Relaxed structures: Hf2Ni3CuAl2

The amount of Fe in Hf2Ni3CuAl2 was varied, by putting it in place of one Ni atom (next to 3 Al, 1 Cu, 4 Hf and 3 Ni) in cells of 32 and 16 atoms. In each cell the atoms and the lattice relaxed.

Hf2Ni3CuAl2 (P3m1), relaxed in vdW-DF2 (VASP):
{"group": "P3m1", "cell": {"a": 4.183, "c": 8.198}, "sites": [["Al", "1c", "2/3", "1/3", 0.2745], ["Al", "1c", "2/3", "1/3", 0.7556], ["Cu", "1b", "1/3", "2/3", 0.1705], ["Hf", "1a", 0, 0, 0.9987], ["Hf", "1b", "1/3", "2/3", 0.5126], ["Ni", "1a", 0, 0, 0.3384], ["Ni", "1a", 0, 0, 0.6716], ["Ni", "1b", "1/3", "2/3", 0.8462]]}

Hf2Ni3CuAl2 (P3m1), relaxed in r2SCAN+SOC (our DFT code):
{"group": "P3m1", "cell": {"a": 4.084, "c": 7.967}, "sites": [["Al", "1c", "2/3", "1/3", 0.272], ["Al", "1c", "2/3", "1/3", 0.756], ["Cu", "1b", "1/3", "2/3", 0.1725], ["Hf", "1a", 0, 0, 0], ["Hf", "1b", "1/3", "2/3", 0.5125], ["Ni", "1a", 0, 0, 0.3372], ["Ni", "1a", 0, 0, 0.6729], ["Ni", "1b", "1/3", "2/3", 0.8449]]}

Hf2Ni3CuAl2 (P3m1), relaxed in HSE06 (our DFT code):
{"group": "P3m1", "cell": {"a": 4.09, "c": 8.003}, "sites": [["Al", "1c", "2/3", "1/3", 0.2734], ["Al", "1c", "2/3", "1/3", 0.7561], ["Cu", "1b", "1/3", "2/3", 0.1731], ["Hf", "1a", 0, 0, 0.9987], ["Hf", "1b", "1/3", "2/3", 0.5134], ["Ni", "1a", 0, 0, 0.336], ["Ni", "1a", 0, 0, 0.6738], ["Ni", "1b", "1/3", "2/3", 0.8436]]}

Hf2Ni3CuAl2 (P3m1), relaxed in HISS (our DFT code):
{"group": "P3m1", "cell": {"a": 4.074, "c": 7.991}, "sites": [["Al", "1c", "2/3", "1/3", 0.2736], ["Al", "1c", "2/3", "1/3", 0.756], ["Cu", "1b", "1/3", "2/3", 0.1736], ["Hf", "1a", 0, 0, 0.9984], ["Hf", "1b", "1/3", "2/3", 0.5137], ["Ni", "1a", 0, 0, 0.3355], ["Ni", "1a", 0, 0, 0.6742], ["Ni", "1b", "1/3", "2/3", 0.8431]]}

Fe substituting for Ni (next to 3 Al, 1 Cu, 4 Hf and 3 Ni) in Hf2Ni3CuAl2 (P3m1), 8.33% Fe, relaxed in r2SCAN (our DFT code):
{"group": "P3m1", "cell": {"a": 8.162, "c": 7.993}, "sites": [["Al", "1a", 0, 0, 0.2425], ["Al", "1a", 0, 0, 0.7326], ["Al", "3d", 0.0001, 0.5001, 0.7292], ["Al", "3d", 0.5011, 0.0023, 0.2399], ["Cu", "1c", "2/3", "1/3", 0.8219], ["Cu", "3d", 0.1665, 0.3329, 0.8289], ["Fe", "1c", "2/3", "1/3", 0.1508], ["Hf", "1b", "1/3", "2/3", 0.0006], ["Hf", "1c", "2/3", "1/3", 0.484], ["Hf", "3d", 0.1663, 0.3327, 0.4881], ["Hf", "3d", 0.3406, 0.1703, 0.0013], ["Ni", "1b", "1/3", "2/3", 0.3274], ["Ni", "1b", "1/3", "2/3", 0.6629], ["Ni", "3d", 0.1666, 0.3331, 0.1566], ["Ni", "3d", 0.3318, 0.1659, 0.3295], ["Ni", "3d", 0.3326, 0.1663, 0.6615]]}

Fe substituting for Ni (next to 3 Al, 1 Cu, 4 Hf and 3 Ni) in Hf2Ni3CuAl2 (P3m1), 8.33% Fe, relaxed in PBEsol (our DFT code):
{"group": "P3m1", "cell": {"a": 8.151, "c": 7.921}, "sites": [["Al", "1c", "2/3", "1/3", 0.2405], ["Al", "1c", "2/3", "1/3", 0.7355], ["Al", "3d", 0.1665, 0.3331, 0.7294], ["Al", "3d", 0.1675, 0.335, 0.2403], ["Cu", "1b", "1/3", "2/3", 0.8219], ["Cu", "3d", 0.3334, 0.1667, 0.8296], ["Fe", "1b", "1/3", "2/3", 0.1516], ["Hf", "1a", 0, 0, 0], ["Hf", "1b", "1/3", "2/3", 0.4839], ["Hf", "3d", 0.0078, 0.5039, 0.0006], ["Hf", "3d", 0.3349, 0.1674, 0.4883], ["Ni", "1a", 0, 0, 0.3285], ["Ni", "1a", 0, 0, 0.6616], ["Ni", "3d", 0.3335, 0.1668, 0.156], ["Ni", "3d", 0.5004, 0.0007, 0.6606], ["Ni", "3d", 0.5008, 0.0015, 0.3299]]}

Fe substituting for Ni (next to 3 Al, 1 Cu, 4 Hf and 3 Ni) in Hf2Ni3CuAl2 (P3m1), 8.33% Fe, relaxed in vdW-DF2 (VASP):
{"group": "P3m1", "cell": {"a": 8.354, "c": 8.227}, "sites": [["Al", "1c", "2/3", "1/3", 0.2423], ["Al", "1c", "2/3", "1/3", 0.7292], ["Al", "3d", 0.1665, 0.3331, 0.7262], ["Al", "3d", 0.168, 0.336, 0.2394], ["Cu", "1b", "1/3", "2/3", 0.823], ["Cu", "3d", 0.334, 0.167, 0.8311], ["Fe", "1b", "1/3", "2/3", 0.1519], ["Hf", "1a", 0, 0, 0.0021], ["Hf", "1b", "1/3", "2/3", 0.4837], ["Hf", "3d", 0.0095, 0.5047, 0.0038], ["Hf", "3d", 0.3339, 0.1669, 0.4874], ["Ni", "1a", 0, 0, 0.3289], ["Ni", "1a", 0, 0, 0.6611], ["Ni", "3d", 0.3337, 0.1668, 0.1547], ["Ni", "3d", 0.5003, 0.0007, 0.6605], ["Ni", "3d", 0.5008, 0.0016, 0.3319]]}

Fe substituting for Ni (next to 3 Al, 1 Cu, 4 Hf and 3 Ni) in Hf2Ni3CuAl2 (P3m1), 8.33% Fe, relaxed in r2SCAN+SOC (our DFT code):
{"group": "P3m1", "cell": {"a": 8.16, "c": 7.988}, "sites": [["Al", "1a", 0, 0, 0.2424], ["Al", "1a", 0, 0, 0.7328], ["Al", "3d", 0.0001, 0.5001, 0.7291], ["Al", "3d", 0.5011, 0.0022, 0.2399], ["Cu", "1c", "2/3", "1/3", 0.822], ["Cu", "3d", 0.1665, 0.3329, 0.8289], ["Fe", "1c", "2/3", "1/3", 0.1507], ["Hf", "1b", "1/3", "2/3", 0.0006], ["Hf", "1c", "2/3", "1/3", 0.484], ["Hf", "3d", 0.1663, 0.3326, 0.4881], ["Hf", "3d", 0.3406, 0.1703, 0.0013], ["Ni", "1b", "1/3", "2/3", 0.3275], ["Ni", "1b", "1/3", "2/3", 0.6628], ["Ni", "3d", 0.1666, 0.3331, 0.1565], ["Ni", "3d", 0.3318, 0.1659, 0.3296], ["Ni", "3d", 0.3326, 0.1663, 0.6614]]}

Fe substituting for Ni (next to 3 Al, 1 Cu, 4 Hf and 3 Ni) in Hf2Ni3CuAl2 (P3m1), 8.33% Fe, relaxed in HSE06 (our DFT code):
{"group": "P3m1", "cell": {"a": 8.168, "c": 8.037}, "sites": [["Al", "1c", "2/3", "1/3", 0.2438], ["Al", "1c", "2/3", "1/3", 0.731], ["Al", "3d", 0.1667, 0.3334, 0.7277], ["Al", "3d", 0.1682, 0.3364, 0.2388], ["Cu", "1b", "1/3", "2/3", 0.8213], ["Cu", "3d", 0.3342, 0.1671, 0.8286], ["Fe", "1b", "1/3", "2/3", 0.151], ["Hf", "1a", 0, 0, 0.0023], ["Hf", "1b", "1/3", "2/3", 0.4824], ["Hf", "3d", 0.0082, 0.5041, 0.0032], ["Hf", "3d", 0.3338, 0.1669, 0.4871], ["Ni", "1a", 0, 0, 0.3267], ["Ni", "1a", 0, 0, 0.6651], ["Ni", "3d", 0.3338, 0.1669, 0.1582], ["Ni", "3d", 0.5004, 0.0007, 0.6624], ["Ni", "3d", 0.5006, 0.0013, 0.3286]]}

Fe substituting for Ni (next to 3 Al, 1 Cu, 4 Hf and 3 Ni) in Hf2Ni3CuAl2 (P3m1), 8.33% Fe, relaxed in HISS (our DFT code):
{"group": "P3m1", "cell": {"a": 8.136, "c": 8.026}, "sites": [["Al", "1c", "2/3", "1/3", 0.2459], ["Al", "1c", "2/3", "1/3", 0.7298], ["Al", "3d", 0.1668, 0.3337, 0.7279], ["Al", "3d", 0.1682, 0.3365, 0.2385], ["Cu", "1b", "1/3", "2/3", 0.8215], ["Cu", "3d", 0.3343, 0.1672, 0.828], ["Fe", "1b", "1/3", "2/3", 0.1502], ["Hf", "1a", 0, 0, 0.0027], ["Hf", "1b", "1/3", "2/3", 0.4818], ["Hf", "3d", 0.0068, 0.5034, 0.0035], ["Hf", "3d", 0.3331, 0.1666, 0.4869], ["Ni", "1a", 0, 0, 0.3262], ["Ni", "1a", 0, 0, 0.6664], ["Ni", "3d", 0.3339, 0.1669, 0.1587], ["Ni", "3d", 0.5004, 0.0008, 0.663], ["Ni", "3d", 0.5005, 0.0011, 0.3279]]}

Fe substituting for Ni (next to 3 Al, 1 Cu, 4 Hf and 3 Ni) in Hf2Ni3CuAl2 (P3m1), 16.7% Fe, relaxed in r2SCAN (our DFT code):
16
Lattice="2.0391 -3.5319 0 -4.0783 0 0 0 0 -16.0015" pbc="T T T"
Hf 0 0 -15.995
Ni -2.039 -1.177 -14.76
Al 0 -2.355 -14.052
Ni 0 0 -13.381
Hf -2.039 -1.177 -12.101
Ni 0 0 -10.718
Al 0 -2.355 -10.165
Cu -2.039 -1.177 -9.389
Hf 0 0 -7.981
Fe -2.039 -1.177 -6.81
Al 0 -2.355 -6.064
Ni 0 0 -5.349
Hf -2.039 -1.177 -4.112
Ni 0 0 -2.689
Al 0 -2.355 -2.156
Cu -2.039 -1.177 -1.378

Fe substituting for Ni (next to 3 Al, 1 Cu, 4 Hf and 3 Ni) in Hf2Ni3CuAl2 (P3m1), 16.7% Fe, relaxed in PBEsol (our DFT code):
16
Lattice="2.0357 -3.5259 0 -4.0714 0 0 0 0 -15.8624" pbc="T T T"
Ni -2.036 -1.175 -14.635
Al 0 -2.351 -13.934
Ni 0 0 -13.262
Hf -2.036 -1.175 -11.995
Ni 0 0 -10.631
Al 0 -2.351 -10.07
Cu -2.036 -1.175 -9.306
Hf 0 0 -7.917
Fe -2.036 -1.175 -6.727
Al 0 -2.351 -6.039
Ni 0 0 -5.29
Hf -2.036 -1.175 -4.079
Ni 0 0 -2.675
Al 0 -2.351 -2.127
Cu -2.036 -1.175 -1.363
Hf 0 0 0.001

Fe substituting for Ni (next to 3 Al, 1 Cu, 4 Hf and 3 Ni) in Hf2Ni3CuAl2 (P3m1), 16.7% Fe, relaxed in vdW-DF2 (VASP):
16
Lattice="2.0864 -3.6137 0 -4.1727 0 0 0 0 -16.4832" pbc="T T T"
Hf 0 0 -16.462
Ni -2.086 -1.205 -15.218
Al 0 -2.409 -14.474
Ni 0 0 -13.773
Hf -2.086 -1.205 -12.468
Ni 0 0 -11.049
Al 0 -2.409 -10.514
Cu -2.086 -1.205 -9.66
Hf 0 0 -8.2
Fe -2.086 -1.205 -6.988
Al 0 -2.409 -6.296
Ni 0 0 -5.479
Hf -2.086 -1.205 -4.243
Ni 0 0 -2.778
Al 0 -2.409 -2.229
Cu -2.086 -1.205 -1.4

Fe substituting for Ni (next to 3 Al, 1 Cu, 4 Hf and 3 Ni) in Hf2Ni3CuAl2 (P3m1), 16.7% Fe, relaxed in r2SCAN+SOC (our DFT code):
16
Lattice="2.0387 -3.5311 0 -4.0774 0 0 0 0 -15.9919" pbc="T T T"
Hf 0 0 -15.986
Ni -2.039 -1.177 -14.752
Al 0 -2.354 -14.044
Ni 0 0 -13.372
Hf -2.039 -1.177 -12.094
Ni 0 0 -10.711
Al 0 -2.354 -10.16
Cu -2.039 -1.177 -9.383
Hf 0 0 -7.976
Fe -2.039 -1.177 -6.805
Al 0 -2.354 -6.061
Ni 0 0 -5.345
Hf -2.039 -1.177 -4.11
Ni 0 0 -2.688
Al 0 -2.354 -2.155
Cu -2.039 -1.177 -1.377

Fe substituting for Ni (next to 3 Al, 1 Cu, 4 Hf and 3 Ni) in Hf2Ni3CuAl2 (P3m1), 16.7% Fe, relaxed in HSE06 (our DFT code):
16
Lattice="2.0425 -3.5377 0 -4.0849 0 0 0 0 -16.0501" pbc="T T T"
Hf 0 0 -16.032
Ni -2.042 -1.179 -14.795
Al 0 -2.358 -14.093
Ni 0 0 -13.427
Hf -2.042 -1.179 -12.144
Ni 0 0 -10.735
Al 0 -2.358 -10.206
Cu -2.042 -1.179 -9.417
Hf 0 0 -7.995
Fe -2.042 -1.179 -6.839
Al 0 -2.358 -6.053
Ni 0 0 -5.386
Hf -2.042 -1.179 -4.137
Ni 0 0 -2.692
Al 0 -2.358 -2.179
Cu -2.042 -1.179 -1.389

Fe substituting for Ni (next to 3 Al, 1 Cu, 4 Hf and 3 Ni) in Hf2Ni3CuAl2 (P3m1), 16.7% Fe, relaxed in HISS (our DFT code):
16
Lattice="2.0368 -3.5279 0 -4.0737 0 0 0 0 -16.0102" pbc="T T T"
Hf 0 0 -15.992
Ni -2.037 -1.176 -14.755
Al 0 -2.352 -14.056
Ni 0 0 -13.397
Hf -2.037 -1.176 -12.112
Ni 0 0 -10.703
Al 0 -2.352 -10.174
Cu -2.037 -1.176 -9.396
Hf 0 0 -7.982
Fe -2.037 -1.176 -6.823
Al 0 -2.352 -6.019
Ni 0 0 -5.383
Hf -2.037 -1.176 -4.132
Ni 0 0 -2.681
Al 0 -2.352 -2.183
Cu -2.037 -1.176 -1.39
